Relaxed structures: Co2NiSi6

The amount of Al in Co2NiSi6 was varied, by putting it in place of one Co atom in cells of 36 and 18 atoms. In each cell the atoms and the lattice relaxed.

Al substituting for Co in Co2NiSi6 (P-3m1), 12.5% Al, relaxed in PBEsol (VASP):
{"group": "P3m1", "cell": {"a": 7.596, "c": 9.326}, "sites": [["Al", "1a", 0, 0, 0.6648], ["Co", "1b", "1/3", "2/3", 0.3306], ["Co", "3d", 0.3338, 0.1669, 0.3321], ["Co", "3d", 0.5003, 0.0006, 0.6679], ["Ni", "1c", "2/3", "1/3", 0.0025], ["Ni", "3d", 0.1672, 0.3343, 0.0009], ["Si", "1a", 0, 0, 0.3986], ["Si", "1a", 0, 0, 0.9283], ["Si", "1b", "1/3", "2/3", 0.0875], ["Si", "1b", "1/3", "2/3", 0.577], ["Si", "1c", "2/3", "1/3", 0.2558], ["Si", "1c", "2/3", "1/3", 0.7509], ["Si", "3d", 0.003, 0.5015, 0.4146], ["Si", "3d", 0.1678, 0.3357, 0.2542], ["Si", "3d", 0.1775, 0.3549, 0.7514], ["Si", "3d", 0.3352, 0.1676, 0.089], ["Si", "3d", 0.3569, 0.1784, 0.5751], ["Si", "3d", 0.5015, 0.0031, 0.916]]}

Al substituting for Co in Co2NiSi6 (P-3m1), 25% Al, relaxed in PBEsol (VASP):
18
Lattice="3.753 0 0 -1.8765 3.2502 0 0 0 19.7803" pbc="T T T"
Si 0 2.167 0.629
Si 0 0 2.135
Co 0 2.167 2.931
Si 1.877 1.083 3.7
Si 0 2.167 5.175
Al 1.877 1.083 6.567
Si 0 0 7.963
Si 1.877 1.083 9.386
Ni 0 0 10.251
Si 0 2.167 11.145
Si 0 0 12.658
Co 0 2.167 13.387
Si 1.877 1.083 14.205
Si 0 2.167 15.699
Co 1.877 1.083 16.504
Si 0 0 17.224
Si 1.877 1.083 18.76
Ni 0 0 19.594
